Relaxed structures from a DFT study of interstitial P in HfS2 (P-3m1)

They can include metastable forms and reference structures, such as a clean host or a free molecule. Learned potentials proposed many of the starting structures, and made any amorphous part.

A periodic cell (Hf18PS36, atomic moments summing to 0.6 μB), relaxed in r2SCAN+rVV10:
55
Lattice="10.8913 0 0 5.4457 9.4321 0 0 0 11.7602" pbc="T T T"
Hf 5.47 3.023 0.035
Hf 5.475 9.284 0.265
S 3.665 1.964 1.418
S 7.289 1.967 1.423
S 5.473 5.126 1.409
S 9.088 5.117 1.397
S 12.738 5.116 1.391
S 14.344 8.129 1.446
S 7.477 8.166 1.435
S 10.913 8.264 1.389
S 10.942 2.211 1.592
P 10.829 0.393 2.714
S 2.041 1.273 4.422
S 8.802 1.271 4.441
S 5.42 7.312 4.356
S 5.427 1.149 4.515
S 3.624 4.298 4.481
S 7.236 4.301 4.485
S 10.868 4.282 4.488
S 9.065 7.44 4.48
S 12.679 7.446 4.485
Hf 10.871 0.146 5.452
Hf 5.426 3.25 5.918
Hf 12.71 3.257 5.942
Hf 7.242 6.401 5.911
Hf 10.873 6.383 5.875
Hf 14.501 6.399 5.913
Hf 3.627 0.097 5.972
Hf 7.228 0.094 5.983
Hf 9.032 3.256 5.953
S 10.873 2.094 7.2
S 14.621 8.545 7.205
S 7.122 8.55 7.191
S 9.048 5.359 7.348
S 12.694 5.353 7.345
S 3.626 2.201 7.39
S 7.225 2.203 7.396
S 5.428 5.363 7.352
S 10.867 8.455 7.375
S 5.478 0.957 10.291
S 10.918 4.016 10.348
S 3.681 4.06 10.293
S 7.268 4.064 10.296
S 9.112 7.209 10.267
S 12.719 7.211 10.261
S 1.756 0.897 10.396
S 9.184 0.898 10.423
S 5.473 7.291 10.376
Hf 1.931 3.041 11.696
Hf 9.012 3.046 11.706
Hf 3.664 6.184 11.706
Hf 7.285 6.188 11.717
Hf 10.922 6.165 11.745
Hf 9.109 9.31 11.677
Hf 12.711 9.298 11.693

A periodic cell (Hf18PS36, charge +3), relaxed in HSE06:
55
Lattice="10.8913 0 0 5.4457 9.4321 0 0 0 11.7602" pbc="T T T"
Hf 5.472 3.15 0.015
Hf 1.842 3.181 0.007
Hf 9.077 3.176 0.02
Hf 14.484 6.24 0.006
Hf 7.305 6.257 0.016
Hf 9.141 9.422 0
S 3.644 2.091 1.407
S 7.285 2.07 1.412
S 9.104 5.246 1.418
S 5.449 5.262 1.413
S 12.688 5.251 1.422
S 10.901 8.345 1.42
S 14.347 8.283 1.539
S 10.915 2.301 1.575
S 7.453 8.297 1.558
Hf 5.446 9.427 2.466
S 1.717 0.996 4.342
S 9.165 1 4.332
S 5.438 1.053 4.349
S 7.262 4.197 4.347
S 10.886 4.184 4.335
S 9.059 7.349 4.339
S 12.707 7.346 4.332
S 5.444 7.452 4.34
S 3.62 4.195 4.353
Hf 10.884 6.292 5.735
Hf 5.446 3.151 5.785
Hf 9.077 3.183 5.779
Hf 12.692 3.181 5.785
Hf 7.293 6.273 5.783
Hf 14.473 6.274 5.784
Hf 9.101 9.418 5.787
Hf 12.665 9.415 5.78
Hf 10.875 0.007 6.056
S 3.596 2.088 7.186
S 7.289 2.078 7.183
S 9.081 5.247 7.207
S 5.435 5.284 7.184
S 12.687 5.252 7.207
S 10.889 8.373 7.206
S 10.884 2.16 7.273
S 7.304 8.362 7.262
S 14.461 8.358 7.265
S 5.452 1.058 10.304
S 10.897 4.139 10.321
S 3.645 4.182 10.316
S 7.293 4.2 10.322
S 12.738 7.342 10.307
S 9.05 7.351 10.316
S 1.642 0.934 10.427
S 9.255 0.933 10.413
S 5.445 7.53 10.411
P 5.439 9.414 11.412
Hf 10.899 6.28 11.69
Hf 12.652 9.412 11.756

A periodic cell (Hf18PS36, charge +2, net moment 1 μB), relaxed in HSE06:
55
Lattice="10.8913 0 0 5.4457 9.4321 0 0 0 11.7602" pbc="T T T"
Hf 5.414 3.163 0.035
Hf 12.652 3.218 0.031
Hf 14.416 6.288 0.031
Hf 7.216 0.031 0.108
Hf 9.019 3.164 0.091
Hf 7.327 6.269 0.148
Hf 9.126 9.389 0.167
Hf 10.802 0.037 0.298
S 3.551 2.117 1.438
S 5.384 5.31 1.428
S 7.193 2.136 1.524
S 10.879 2.177 1.543
S 9.104 5.267 1.525
S 12.662 5.26 1.464
S 10.88 8.332 1.527
S 14.447 8.348 1.559
S 7.236 8.393 1.554
S 1.884 1.062 4.428
S 9.044 1.072 4.438
S 5.471 7.271 4.426
S 5.487 1.057 4.486
S 3.673 4.169 4.483
S 7.281 4.159 4.489
S 10.905 4.172 4.5
S 9.095 7.324 4.492
S 12.728 7.332 4.498
Hf 5.455 9.428 5.685
Hf 3.69 0.005 5.886
Hf 9.082 3.142 5.945
Hf 1.854 3.151 5.908
Hf 7.282 6.237 5.896
Hf 3.653 6.261 5.907
Hf 10.912 6.276 5.927
Hf 12.718 9.421 5.935
Hf 5.47 3.133 5.964
S 10.931 2.011 7.314
S 7.253 8.39 7.287
S 14.607 8.394 7.311
S 3.643 2.076 7.363
S 7.29 2.076 7.385
S 5.466 5.246 7.368
S 9.089 5.232 7.366
S 12.737 5.228 7.356
S 10.908 8.378 7.361
P 5.741 9.298 9.191
S 10.841 4.179 10.348
S 1.789 0.938 10.364
S 5.395 1.043 10.413
S 3.583 4.214 10.355
S 7.246 4.237 10.402
S 5.505 7.437 10.365
S 9.03 7.367 10.387
S 12.684 7.39 10.352
S 9.015 1.074 10.469
Hf 10.865 6.298 11.727

A periodic cell (Hf18PS36, charge +1), relaxed in HSE06:
55
Lattice="10.8913 0 0 5.4457 9.4321 0 0 0 11.7602" pbc="T T T"
Hf 12.601 3.095 0.027
Hf 12.523 9.365 0.347
S 3.514 2.025 1.418
S 10.795 2.043 1.407
S 5.318 5.196 1.416
S 8.978 5.178 1.377
S 12.577 5.197 1.402
S 10.543 8.18 1.446
S 7.131 8.328 1.383
S 14.515 8.306 1.502
S 7.218 2.268 1.639
P 6.965 0.565 2.935
S 5.352 1.193 4.199
S 9.481 1.264 4.399
S 3.782 4.304 4.431
S 7.428 4.274 4.427
S 12.828 7.337 4.353
S 5.598 7.447 4.44
S 9.218 7.41 4.434
S 1.962 1.127 4.468
S 11.053 4.303 4.464
Hf 7.463 0.146 5.518
Hf 3.766 6.415 5.847
Hf 7.405 6.378 5.812
Hf 3.703 0.011 5.923
Hf 0.144 0.095 5.932
Hf 1.974 3.231 5.86
Hf 5.609 3.341 5.886
Hf 9.269 3.259 5.925
Hf 11.033 6.396 5.922
S 7.385 2.106 7.156
S 3.848 2.155 7.238
S 14.565 8.537 7.197
S 11.143 8.572 7.17
S 5.594 5.347 7.3
S 12.874 5.346 7.305
S 9.205 5.354 7.319
S 7.417 8.435 7.333
S 11.069 2.201 7.359
S 8.935 7.269 10.248
S 1.692 1.022 10.287
S 10.814 4.119 10.266
S 3.507 4.152 10.304
S 5.319 7.278 10.299
S 8.83 0.95 10.441
S 7.14 4.066 10.365
S 12.595 7.406 10.418
S 5.422 0.975 10.454
Hf 5.235 3.133 11.723
Hf 9.074 3.118 11.673
Hf 7.148 6.226 11.745
Hf 10.772 6.245 11.678
Hf 8.924 9.358 11.679
Hf 16.215 9.391 11.692
Hf 14.39 6.272 11.758

A periodic cell (Hf18PS36, net moment 1 μB), relaxed in HSE06:
55
Lattice="10.8913 0 0 5.4457 9.4321 0 0 0 11.7602" pbc="T T T"
Hf 10.866 6.297 0.014
Hf 12.699 3.149 0.163
Hf 3.547 0.041 0.312
S 7.263 2.13 1.287
S 5.487 5.196 1.279
S 9.035 5.196 1.348
S 10.594 1.989 1.432
S 7.055 8.156 1.437
S 14.479 8.347 1.382
S 12.719 5.266 1.482
S 10.929 8.355 1.506
S 4.162 2.254 1.566
P 2.284 1.548 2.068
S 12.7 7.335 4.445
S 5.42 1.036 4.487
S 9.072 1.033 4.465
S 1.827 1.062 4.545
S 3.602 4.171 4.486
S 7.245 4.187 4.464
S 10.908 4.175 4.478
S 5.43 7.346 4.461
S 9.066 7.36 4.471
Hf 5.437 3.141 5.911
Hf 9.067 3.14 5.885
Hf 7.251 6.291 5.884
Hf 10.886 6.29 5.865
Hf 14.51 6.282 5.87
Hf 12.694 9.424 5.882
Hf 16.288 9.407 5.933
Hf 12.696 3.173 5.995
Hf 9.095 9.411 5.98
S 7.256 2.082 7.317
S 10.865 2.084 7.345
S 5.431 5.246 7.314
S 9.073 5.242 7.304
S 12.695 5.277 7.343
S 7.239 8.375 7.341
S 10.908 8.361 7.345
S 14.5 8.369 7.332
S 3.632 2.094 7.368
S 7.303 4.195 10.12
S 9.05 0.99 10.226
S 5.401 7.323 10.228
S 5.333 0.948 10.338
S 3.525 4.15 10.304
S 12.674 7.308 10.311
S 10.974 4.183 10.354
S 9.113 7.444 10.392
S 1.873 1.058 10.474
Hf 5.54 3.181 11.462
Hf 9.101 3.132 11.615
Hf 7.281 6.296 11.617
Hf 7.207 0.001 11.715
Hf 3.629 6.252 11.72
Hf 16.258 9.38 11.692

A periodic cell (Hf18PS36, charge -1), relaxed in HSE06:
55
Lattice="10.8913 0 0 5.4457 9.4321 0 0 0 11.7602" pbc="T T T"
Hf 1.869 3.099 0.106
Hf 3.542 0.1 0.215
S 7.282 2.14 1.266
S 5.5 5.214 1.258
S 9.042 5.207 1.33
S 10.629 1.997 1.407
S 12.726 5.249 1.448
S 7.07 8.18 1.401
S 14.496 8.357 1.356
S 4.133 2.306 1.478
S 10.908 8.382 1.462
P 2.269 1.508 1.978
S 5.391 1.014 4.52
S 9.082 1.016 4.511
S 3.573 4.161 4.517
S 7.238 4.18 4.466
S 10.91 4.159 4.507
S 12.691 7.329 4.466
S 5.421 7.36 4.506
S 9.055 7.37 4.507
S 1.791 1.029 4.703
Hf 5.425 3.135 5.908
Hf 9.055 3.137 5.899
Hf 7.243 6.277 5.897
Hf 10.878 6.282 5.89
Hf 14.501 6.278 5.902
Hf 12.685 9.419 5.91
Hf 12.678 3.135 6.05
Hf 16.302 9.41 6.026
Hf 9.056 9.41 6.051
S 7.241 2.082 7.329
S 5.424 5.232 7.327
S 9.064 5.234 7.319
S 3.658 2.111 7.413
S 10.813 2.108 7.41
S 12.683 5.277 7.37
S 7.233 8.308 7.413
S 10.91 8.345 7.377
S 14.466 8.35 7.378
S 7.323 4.205 10.11
S 9.058 0.998 10.214
S 3.564 4.185 10.242
S 5.404 7.331 10.215
S 5.376 0.962 10.283
S 1.862 1.058 10.332
S 10.98 4.196 10.327
S 12.683 7.319 10.299
S 9.127 7.436 10.358
Hf 5.528 3.181 11.44
Hf 9.124 3.138 11.592
Hf 7.29 6.31 11.586
Hf 7.219 0.007 11.709
Hf 3.628 6.252 11.707
Hf 16.305 9.411 11.67
Hf 10.881 6.289 11.758

A periodic cell (Hf18PS36, charge +3), relaxed in DD-RSH-CAM:
55
Lattice="10.8913 0 0 5.4457 9.4321 0 0 0 11.7602" pbc="T T T"
Hf 5.471 3.15 0.014
Hf 1.842 3.181 0.003
Hf 9.077 3.175 0.017
Hf 14.485 6.242 0.002
Hf 7.304 6.259 0.012
S 3.642 2.09 1.408
S 7.287 2.069 1.413
S 9.104 5.246 1.417
S 5.449 5.264 1.414
S 12.687 5.251 1.421
S 10.901 8.344 1.419
S 14.346 8.282 1.54
S 10.916 2.303 1.576
S 7.455 8.297 1.559
Hf 5.445 9.426 2.471
S 1.716 0.996 4.346
S 9.165 1 4.337
S 5.438 1.053 4.347
S 7.261 4.197 4.345
S 10.886 4.181 4.332
S 12.709 7.347 4.329
S 9.057 7.351 4.335
S 5.444 7.453 4.346
S 3.62 4.195 4.351
Hf 10.884 6.292 5.732
Hf 5.445 3.151 5.787
Hf 9.077 3.183 5.781
Hf 12.693 3.181 5.787
Hf 7.293 6.273 5.785
Hf 14.474 6.274 5.786
Hf 9.102 9.419 5.788
Hf 12.665 9.415 5.781
Hf 10.875 0.007 6.066
S 3.597 2.088 7.192
S 7.288 2.079 7.189
S 9.083 5.248 7.21
S 5.436 5.284 7.189
S 12.686 5.252 7.21
S 10.889 8.371 7.21
S 10.885 2.164 7.28
S 7.307 8.36 7.267
S 14.458 8.357 7.272
S 5.452 1.06 10.297
S 10.897 4.138 10.314
S 3.646 4.182 10.31
S 7.292 4.199 10.318
S 12.738 7.342 10.3
S 9.049 7.351 10.308
S 1.638 0.931 10.426
S 9.259 0.93 10.412
S 5.444 7.535 10.408
P 5.44 9.413 11.413
Hf 10.898 6.279 11.685
Hf 9.141 9.421 11.756
Hf 12.653 9.412 11.752

A periodic cell (Hf18PS36, charge +2, net moment 1 μB), relaxed in DD-RSH-CAM:
55
Lattice="10.8913 0 0 5.4457 9.4321 0 0 0 11.7602" pbc="T T T"
Hf 5.413 3.162 0.038
Hf 12.651 3.213 0.03
Hf 14.42 6.292 0.029
Hf 7.221 0.03 0.109
Hf 9.02 3.158 0.094
Hf 7.327 6.269 0.146
Hf 9.128 9.391 0.168
Hf 10.807 0.033 0.32
S 3.548 2.117 1.439
S 5.383 5.313 1.426
S 7.192 2.133 1.528
S 9.106 5.268 1.522
S 12.667 5.259 1.457
S 10.883 8.33 1.526
S 10.881 2.182 1.555
S 14.443 8.343 1.57
S 7.245 8.389 1.562
S 1.884 1.066 4.421
S 9.041 1.074 4.435
S 5.468 7.267 4.419
S 5.484 1.06 4.492
S 3.669 4.17 4.48
S 7.28 4.16 4.496
S 10.909 4.169 4.498
S 9.094 7.326 4.486
S 12.73 7.33 4.497
Hf 5.457 9.426 5.674
Hf 3.681 0.005 5.883
Hf 9.086 3.146 5.946
Hf 1.855 3.151 5.907
Hf 7.28 6.246 5.894
Hf 3.655 6.259 5.905
Hf 10.91 6.274 5.921
Hf 12.717 9.417 5.933
Hf 5.46 3.14 5.965
S 10.935 2 7.31
S 7.243 8.397 7.296
S 14.615 8.395 7.306
S 3.638 2.071 7.362
S 7.287 2.078 7.377
S 9.086 5.238 7.362
S 12.737 5.229 7.35
S 5.469 5.254 7.367
S 10.901 8.377 7.354
P 5.735 9.304 9.178
S 1.779 0.927 10.368
S 5.396 1.04 10.417
S 3.581 4.215 10.358
S 7.247 4.235 10.407
S 10.836 4.174 10.351
S 9.029 7.369 10.39
S 12.688 7.394 10.352
S 5.509 7.452 10.372
S 9.034 1.063 10.47
Hf 10.869 6.297 11.726

A periodic cell (Hf18PS36, charge +1), relaxed in DD-RSH-CAM:
55
Lattice="10.8913 0 0 5.4457 9.4321 0 0 0 11.7602" pbc="T T T"
Hf 12.601 3.092 0.033
Hf 12.523 9.358 0.34
S 3.515 2.019 1.425
S 10.797 2.037 1.413
S 5.316 5.196 1.418
S 8.974 5.178 1.375
S 12.576 5.198 1.406
S 7.129 8.334 1.393
S 10.545 8.182 1.456
S 14.515 8.308 1.507
S 7.219 2.262 1.635
P 6.967 0.557 2.935
S 5.354 1.19 4.196
S 12.822 7.34 4.343
S 9.476 1.266 4.388
S 3.78 4.304 4.427
S 7.437 4.266 4.42
S 9.23 7.404 4.431
S 5.593 7.45 4.448
S 1.964 1.137 4.465
S 11.05 4.307 4.453
Hf 7.466 0.142 5.522
Hf 3.749 6.416 5.849
Hf 7.413 6.372 5.808
Hf 3.706 0.01 5.92
Hf 0.141 0.111 5.933
Hf 1.965 3.241 5.859
Hf 5.612 3.341 5.881
Hf 9.278 3.257 5.923
Hf 11.042 6.392 5.924
S 7.389 2.107 7.154
S 3.842 2.159 7.233
S 14.569 8.537 7.202
S 11.144 8.569 7.172
S 12.871 5.342 7.319
S 5.588 5.352 7.295
S 9.213 5.351 7.321
S 7.414 8.434 7.329
S 11.073 2.21 7.368
S 8.933 7.268 10.244
S 1.693 1.019 10.287
S 10.817 4.122 10.268
S 3.506 4.153 10.306
S 5.315 7.279 10.294
S 8.83 0.944 10.436
S 7.142 4.071 10.369
S 12.595 7.402 10.409
S 5.421 0.973 10.452
Hf 5.235 3.129 11.724
Hf 9.077 3.112 11.673
Hf 7.144 6.237 11.747
Hf 10.772 6.25 11.679
Hf 8.925 9.354 11.681
Hf 16.213 9.389 11.692
Hf 14.387 6.276 11.758

A periodic cell (Hf18PS36, net moment 1 μB), relaxed in DD-RSH-CAM:
55
Lattice="10.8913 0 0 5.4457 9.4321 0 0 0 11.7602" pbc="T T T"
Hf 10.867 6.297 0.014
Hf 12.698 3.151 0.161
Hf 3.55 0.037 0.311
S 7.261 2.131 1.29
S 5.487 5.194 1.282
S 9.034 5.196 1.348
S 10.595 1.989 1.437
S 7.054 8.156 1.442
S 14.481 8.348 1.386
S 12.721 5.268 1.485
S 10.932 8.354 1.51
S 4.155 2.252 1.569
P 2.279 1.546 2.073
S 12.7 7.336 4.442
S 5.418 1.037 4.483
S 9.074 1.034 4.461
S 1.827 1.063 4.543
S 3.601 4.17 4.483
S 7.244 4.186 4.459
S 10.909 4.172 4.475
S 5.431 7.347 4.458
S 9.066 7.362 4.469
Hf 5.437 3.142 5.911
Hf 9.066 3.14 5.884
Hf 7.251 6.289 5.883
Hf 10.885 6.288 5.864
Hf 14.511 6.282 5.87
Hf 12.695 9.426 5.881
Hf 16.289 9.407 5.933
Hf 12.696 3.172 5.998
Hf 9.095 9.412 5.982
S 7.256 2.083 7.321
S 10.863 2.084 7.349
S 5.431 5.247 7.318
S 9.072 5.242 7.308
S 12.695 5.279 7.347
S 7.239 8.373 7.345
S 10.91 8.361 7.348
S 14.501 8.369 7.335
S 3.634 2.095 7.373
S 7.301 4.195 10.118
S 9.052 0.99 10.222
S 5.4 7.324 10.224
S 5.333 0.945 10.335
S 3.523 4.152 10.299
S 10.974 4.184 10.349
S 12.676 7.309 10.308
S 9.114 7.444 10.387
S 1.876 1.058 10.471
Hf 5.536 3.179 11.461
Hf 9.101 3.131 11.613
Hf 7.28 6.298 11.615
Hf 7.209 0.002 11.716
Hf 3.63 6.253 11.72
Hf 16.26 9.382 11.692

A periodic cell (Hf18PS36, charge -1), relaxed in DD-RSH-CAM:
55
Lattice="10.8913 0 0 5.4457 9.4321 0 0 0 11.7602" pbc="T T T"
Hf 1.863 3.093 0.1
Hf 3.54 0.088 0.206
S 7.277 2.135 1.275
S 5.5 5.211 1.266
S 9.038 5.203 1.324
S 10.627 1.986 1.413
S 12.735 5.25 1.432
S 7.065 8.178 1.41
S 14.495 8.358 1.359
S 4.119 2.299 1.484
S 10.909 8.386 1.463
P 2.257 1.492 1.977
S 5.391 1.021 4.514
S 9.085 1.024 4.507
S 3.577 4.158 4.512
S 7.239 4.181 4.467
S 10.911 4.158 4.504
S 12.692 7.333 4.475
S 5.423 7.36 4.507
S 9.059 7.37 4.507
S 1.797 1.038 4.696
Hf 7.239 0.002 5.912
Hf 5.425 3.136 5.911
Hf 9.058 3.142 5.903
Hf 7.247 6.277 5.901
Hf 10.876 6.277 5.896
Hf 14.504 6.271 5.906
Hf 12.681 3.142 6.049
Hf 9.06 9.415 6.049
Hf 16.306 9.417 6.021
S 7.245 2.094 7.339
S 5.43 5.232 7.335
S 9.063 5.234 7.331
S 3.657 2.114 7.419
S 10.818 2.113 7.414
S 12.684 5.278 7.38
S 7.237 8.313 7.412
S 10.914 8.346 7.38
S 14.468 8.352 7.376
S 7.319 4.202 10.116
S 9.059 0.991 10.207
S 3.558 4.187 10.245
S 5.408 7.333 10.198
S 5.374 0.959 10.28
S 1.859 1.052 10.326
S 10.973 4.195 10.324
S 12.688 7.319 10.294
S 9.122 7.43 10.345
Hf 5.521 3.178 11.449
Hf 9.12 3.126 11.593
Hf 7.283 6.316 11.584
Hf 7.22 0.008 11.708
Hf 3.643 6.26 11.701
Hf 16.305 9.403 11.666
Hf 10.877 6.293 11.754
